Relaxed structures: Ga2Al3As5

Biaxial strain was applied to Ga2Al3As5 in the (10-10) plane. Positive strain is tensile. Indices refer to the conventional cell of the ordered crystal (R3m). On the cubic axes of the simpler crystal in which Al and Ga aren't told apart, (10-10) is of the type {211}. The atoms and the rest of the lattice relaxed, so that the only stress is the imposed one.

Ga2Al3As5 (R3m), -1.5% biaxial strain in the (10-10) plane, relaxed in PBE (VASP):
{"group": "Cm", "cell": {"a": 7.095, "b": 3.998, "c": 16.497, "beta": 98.67}, "sites": [["Al", "2a", 0.0987, 0.5, 0.7992], ["Al", "2a", 0.199, 0, 0.5996], ["Al", "2a", 0.2992, 0.5, 0.3997], ["As", "2a", 0.0509, 0, 0.1503], ["As", "2a", 0.1506, 0.5, 0.9497], ["As", "2a", 0.2509, 0, 0.7504], ["As", "2a", 0.3511, 0.5, 0.5506], ["As", "2a", 0.4515, 0, 0.3511], ["Ga", "2a", 0.3991, 0, 0.1999], ["Ga", "2a", 0.4989, 0.5, 0.9995]]}

Ga2Al3As5 (R3m), -3% biaxial strain in the (10-10) plane, relaxed in PBE (VASP):
{"group": "Cm", "cell": {"a": 7.165, "b": 3.937, "c": 16.273, "beta": 99.31}, "sites": [["Al", "2a", 0.0974, 0.5, 0.7987], ["Al", "2a", 0.1979, 0, 0.5992], ["Al", "2a", 0.2982, 0.5, 0.3993], ["As", "2a", 0.0522, 0, 0.1507], ["As", "2a", 0.1514, 0.5, 0.9501], ["As", "2a", 0.2519, 0, 0.7508], ["As", "2a", 0.3523, 0.5, 0.551], ["As", "2a", 0.4528, 0, 0.3516], ["Ga", "2a", 0.3983, 0, 0.1994], ["Ga", "2a", 0.4976, 0.5, 0.999]]}

Ga2Al3As5 (R3m), -4.5% biaxial strain in the (10-10) plane, relaxed in PBE (VASP):
{"group": "Cm", "cell": {"a": 7.24, "b": 3.876, "c": 16.054, "beta": 100.03}, "sites": [["Al", "2a", 0.0961, 0.5, 0.7981], ["Al", "2a", 0.1967, 0, 0.5987], ["Al", "2a", 0.2973, 0.5, 0.3989], ["As", "2a", 0.0532, 0, 0.1511], ["As", "2a", 0.1523, 0.5, 0.9505], ["As", "2a", 0.2531, 0, 0.7514], ["As", "2a", 0.3535, 0.5, 0.5516], ["As", "2a", 0.4543, 0, 0.3522], ["Ga", "2a", 0.3972, 0, 0.199], ["Ga", "2a", 0.4963, 0.5, 0.9985]]}

Ga2Al3As5 (R3m), -4.5% biaxial strain in the (10-10) plane, other dimensions held, relaxed in PBE (VASP):
{"group": "Cm", "cell": {"a": 7.03, "b": 3.876, "c": 15.985, "beta": 98.43}, "sites": [["Al", "2a", 0.0972, 0.5, 0.7987], ["Al", "2a", 0.1974, 0, 0.5992], ["Al", "2a", 0.2974, 0.5, 0.3992], ["As", "2a", 0.0521, 0, 0.1507], ["As", "2a", 0.1524, 0.5, 0.9502], ["As", "2a", 0.2531, 0, 0.7509], ["As", "2a", 0.3531, 0.5, 0.551], ["As", "2a", 0.4532, 0, 0.3515], ["Ga", "2a", 0.3969, 0, 0.1994], ["Ga", "2a", 0.4973, 0.5, 0.9991]]}
